Relaxed structures: Ta2Ni4Al3Ge3

In Ta2Ni4Al3Ge3, every Ta atom was replaced by Nb, W or Pt. Each began in the structure of Ta2Ni4Al3Ge3, and the atoms and the lattice relaxed within its symmetry.

Ta2Ni4Al3Ge3 (I4/mmm), relaxed in AM05 (VASP):
{"group": "I4/mmm", "cell": {"a": 4.017, "c": 19.767}, "sites": [["Al", "2a", 0, 0, 0], ["Al", "4e", 0, 0, 0.353], ["Ge", "2b", 0, 0, 0.5], ["Ge", "4e", 0, 0, 0.1494], ["Ni", "8g", 0, 0.5, 0.0732], ["Ta", "4d", 0, 0.5, 0.25]]}

Ta2Ni4Al3Ge3 (I4/mmm), relaxed in r2SCAN+rVV10 (our DFT code):
{"group": "I4/mmm", "cell": {"a": 4.015, "c": 19.764}, "sites": [["Al", "2a", 0, 0, 0], ["Al", "4e", 0, 0, 0.3536], ["Ge", "2b", 0, 0, 0.5], ["Ge", "4e", 0, 0, 0.149], ["Ni", "8g", 0, 0.5, 0.073], ["Ta", "4d", 0, 0.5, 0.25]]}

Ta2Ni4Al3Ge3 (I4/mmm), relaxed in MS-B86bl (VASP):
{"group": "I4/mmm", "cell": {"a": 4.038, "c": 19.769}, "sites": [["Al", "2a", 0, 0, 0], ["Al", "4e", 0, 0, 0.3533], ["Ge", "2b", 0, 0, 0.5], ["Ge", "4e", 0, 0, 0.1491], ["Ni", "8g", 0, 0.5, 0.0735], ["Ta", "4d", 0, 0.5, 0.25]]}

Nb2Ni4Al3Ge3 (I4/mmm), relaxed in PBEsol (our DFT code):
{"group": "I4/mmm", "cell": {"a": 4.021, "c": 19.742}, "sites": [["Al", "2a", 0, 0, 0], ["Al", "4e", 0, 0, 0.3534], ["Ge", "2b", 0, 0, 0.5], ["Ge", "4e", 0, 0, 0.1495], ["Nb", "4d", 0, 0.5, 0.25], ["Ni", "8g", 0, 0.5, 0.0732]]}

Nb2Ni4Al3Ge3 (I4/mmm), relaxed in r2SCAN+rVV10 (our DFT code):
{"group": "I4/mmm", "cell": {"a": 4.025, "c": 19.718}, "sites": [["Al", "2a", 0, 0, 0], ["Al", "4e", 0, 0, 0.3542], ["Ge", "2b", 0, 0, 0.5], ["Ge", "4e", 0, 0, 0.1487], ["Nb", "4d", 0, 0.5, 0.25], ["Ni", "8g", 0, 0.5, 0.0728]]}

Nb2Ni4Al3Ge3 (I4/mmm), relaxed in HSE06 (our DFT code):
{"group": "I4/mmm", "cell": {"a": 4.022, "c": 19.812}, "sites": [["Al", "2a", 0, 0, 0], ["Al", "4e", 0, 0, 0.3545], ["Ge", "2b", 0, 0, 0.5], ["Ge", "4e", 0, 0, 0.1495], ["Nb", "4d", 0, 0.5, 0.25], ["Ni", "8g", 0, 0.5, 0.0727]]}

W2Ni4Al3Ge3 (I4/mmm), unstable to distortion according to a learned potential, relaxed in PBEsol (our DFT code):
{"group": "I4/mmm", "cell": {"a": 3.824, "c": 21.377}, "sites": [["Al", "2a", 0, 0, 0], ["Al", "4e", 0, 0, 0.347], ["Ge", "2b", 0, 0, 0.5], ["Ge", "4e", 0, 0, 0.1536], ["Ni", "8g", 0, 0.5, 0.0767], ["W", "4d", 0, 0.5, 0.25]]}

W2Ni4Al3Ge3 (I4/mmm), unstable to distortion according to a learned potential, relaxed in r2SCAN+rVV10 (our DFT code):
{"group": "I4/mmm", "cell": {"a": 3.807, "c": 21.48}, "sites": [["Al", "2a", 0, 0, 0], ["Al", "4e", 0, 0, 0.3473], ["Ge", "2b", 0, 0, 0.5], ["Ge", "4e", 0, 0, 0.1532], ["Ni", "8g", 0, 0.5, 0.0767], ["W", "4d", 0, 0.5, 0.25]]}

W2Ni4Al3Ge3 (I4/mmm), unstable to distortion according to a learned potential, relaxed in HSE06 (our DFT code):
{"group": "I4/mmm", "cell": {"a": 3.838, "c": 21.23}, "sites": [["Al", "2a", 0, 0, 0], ["Al", "4e", 0, 0, 0.3479], ["Ge", "2b", 0, 0, 0.5], ["Ge", "4e", 0, 0, 0.154], ["Ni", "8g", 0, 0.5, 0.0766], ["W", "4d", 0, 0.5, 0.25]]}

Pt2Ni4Al3Ge3 (I4/mmm), unstable to distortion according to a learned potential, relaxed in PBEsol (our DFT code):
{"group": "I4/mmm", "cell": {"a": 4.067, "c": 18.755}, "sites": [["Al", "2a", 0, 0, 0], ["Al", "4e", 0, 0, 0.3403], ["Ge", "2b", 0, 0, 0.5], ["Ge", "4e", 0, 0, 0.1507], ["Ni", "8g", 0, 0.5, 0.0762], ["Pt", "4d", 0, 0.5, 0.25]]}

Pt2Ni4Al3Ge3 (I4/mmm), unstable to distortion according to a learned potential, relaxed in AM05 (VASP):
{"group": "I4/mmm", "cell": {"a": 4.072, "c": 18.654}, "sites": [["Al", "2a", 0, 0, 0], ["Al", "4e", 0, 0, 0.3404], ["Ge", "2b", 0, 0, 0.5], ["Ge", "4e", 0, 0, 0.1513], ["Ni", "8g", 0, 0.5, 0.0764], ["Pt", "4d", 0, 0.5, 0.25]]}

Pt2Ni4Al3Ge3 (I4/mmm), unstable to distortion according to a learned potential, relaxed in r2SCAN+rVV10 (our DFT code):
{"group": "I4/mmm", "cell": {"a": 4.041, "c": 18.905}, "sites": [["Al", "2a", 0, 0, 0], ["Al", "4e", 0, 0, 0.3407], ["Ge", "2b", 0, 0, 0.5], ["Ge", "4e", 0, 0, 0.1498], ["Ni", "8g", 0, 0.5, 0.076], ["Pt", "4d", 0, 0.5, 0.25]]}

Pt2Ni4Al3Ge3 (I4/mmm), unstable to distortion according to a learned potential, relaxed in MS-B86bl (VASP):
{"group": "I4/mmm", "cell": {"a": 4.084, "c": 18.701}, "sites": [["Al", "2a", 0, 0, 0], ["Al", "4e", 0, 0, 0.34], ["Ge", "2b", 0, 0, 0.5], ["Ge", "4e", 0, 0, 0.1511], ["Ni", "8g", 0, 0.5, 0.077], ["Pt", "4d", 0, 0.5, 0.25]]}

Pt2Ni4Al3Ge3 (I4/mmm), unstable to distortion according to a learned potential, relaxed in HSE06 (our DFT code):
{"group": "I4/mmm", "cell": {"a": 4.086, "c": 18.587}, "sites": [["Al", "2a", 0, 0, 0], ["Al", "4e", 0, 0, 0.3407], ["Ge", "2b", 0, 0, 0.5], ["Ge", "4e", 0, 0, 0.1513], ["Ni", "8g", 0, 0.5, 0.0767], ["Pt", "4d", 0, 0.5, 0.25]]}
